Relaxed structures: Ca2Pd2Ag

Films of Ca2Pd2Ag with (100) faces were cut to different thicknesses. Each has the bulk's composition, and bare surfaces. The in-plane lattice was held at the bulk's, and all atoms relaxed.

Ca2Pd2Ag (Immm), relaxed in r2SCAN:
{"group": "Immm", "cell": {"a": 4.475, "b": 5.786, "c": 8.421}, "sites": [["Ag", "2b", 0, 0.5, 0.5], ["Ca", "4i", 0, 0, 0.2975], ["Pd", "4g", 0, 0.2691, 0]]}

The (100) surface of Ca2Pd2Ag (Immm), 4.5 Å film, relaxed in r2SCAN:
10
Lattice="8.4226 0 0 0 5.7862 0 0 0 15.2368" pbc="T T F"
Ag 0 0 6.111
Ca 1.916 2.893 6.417
Ca 6.506 2.893 6.417
Pd 4.211 1.312 7.006
Pd 4.211 4.475 7.006
Pd 0 1.581 8.231
Pd 0 4.205 8.231
Ca 2.295 0 8.82
Ca 6.127 0 8.82
Ag 4.211 2.893 9.126

The (100) surface of Ca2Pd2Ag (Immm), 4.5 Å film, relaxed in PBEsol:
10
Lattice="8.3691 0 0 0 5.682 0 0 0 15.2368" pbc="T T F"
Ag 0 0 6.139
Ca 1.868 2.841 6.433
Ca 6.5 2.841 6.433
Pd 4.184 1.307 6.961
Pd 4.184 4.375 6.961
Pd 0 1.534 8.276
Pd 0 4.148 8.276
Ca 2.315 0 8.804
Ca 6.053 0 8.804
Ag 4.184 2.841 9.098

The (100) surface of Ca2Pd2Ag (Immm), 6.7 Å film, relaxed in r2SCAN:
15
Lattice="8.4226 0 0 0 5.7862 0 0 0 17.4736" pbc="T T F"
Ag -0.001 0 6.519
Pd 4.211 1.324 6.587
Ca 1.821 2.893 6.56
Ca 6.6 2.893 6.56
Pd 4.211 4.462 6.587
Ca 2.524 0 8.737
Ca 5.898 0 8.737
Pd -0.001 1.571 8.737
Ag 4.211 2.893 8.737
Pd -0.001 4.215 8.737
Pd 4.211 1.324 10.887
Ca 1.821 2.893 10.913
Ca 6.6 2.893 10.913
Pd 4.211 4.462 10.887
Ag -0.001 0 10.955

The (100) surface of Ca2Pd2Ag (Immm), 6.7 Å film, relaxed in PBEsol:
15
Lattice="8.3691 0 0 0 5.682 0 0 0 17.4736" pbc="T T F"
Ag 0 0 6.515
Pd 4.184 1.316 6.582
Ca 1.797 2.841 6.577
Ca 6.571 2.841 6.577
Pd 4.184 4.366 6.582
Ca 2.521 0 8.737
Ca 5.847 0 8.737
Pd -0.001 1.525 8.737
Ag 4.184 2.841 8.737
Pd -0.001 4.157 8.737
Pd 4.184 1.316 10.892
Ca 1.797 2.841 10.896
Ca 6.571 2.841 10.896
Pd 4.184 4.366 10.892
Ag -0.001 0 10.958

The (100) surface of Ca2Pd2Ag (Immm), 8.9 Å film, relaxed in r2SCAN:
20
Lattice="8.4226 0 0 0 5.7862 0 0 0 19.7104" pbc="T T F"
Ag -0.001 0 6.389
Ca 1.84 2.893 6.562
Ca 6.581 2.893 6.562
Pd 4.211 1.324 6.686
Pd 4.211 4.462 6.686
Pd -0.001 1.546 8.604
Pd -0.001 4.241 8.604
Ca 2.523 0 8.785
Ca 5.898 0 8.785
Ag 4.211 2.893 8.848
Ag -0.001 0 10.862
Ca 1.687 2.893 10.926
Ca 6.735 2.893 10.926
Pd 4.211 1.348 11.106
Pd 4.211 4.439 11.106
Pd -0.001 1.569 13.024
Pd -0.001 4.217 13.024
Ca 2.37 0 13.148
Ca 6.051 0 13.148
Ag 4.211 2.893 13.322

The (100) surface of Ca2Pd2Ag (Immm), 8.9 Å film, relaxed in PBEsol:
20
Lattice="8.3691 0 0 0 5.682 0 0 0 19.7104" pbc="T T F"
Ag -0.001 0 6.394
Ca 1.814 2.841 6.577
Ca 6.554 2.841 6.577
Pd 4.184 1.315 6.684
Pd 4.184 4.367 6.684
Pd -0.001 1.504 8.612
Pd -0.001 4.178 8.612
Ca 2.517 0 8.787
Ca 5.851 0 8.787
Ag 4.184 2.841 8.847
Ag -0.001 0 10.863
Ca 1.667 2.841 10.923
Ca 6.701 2.841 10.923
Pd 4.184 1.337 11.099
Pd 4.184 4.345 11.099
Pd -0.001 1.526 13.026
Pd -0.001 4.156 13.026
Ca 2.369 0 13.134
Ca 5.999 0 13.134
Ag 4.184 2.841 13.317
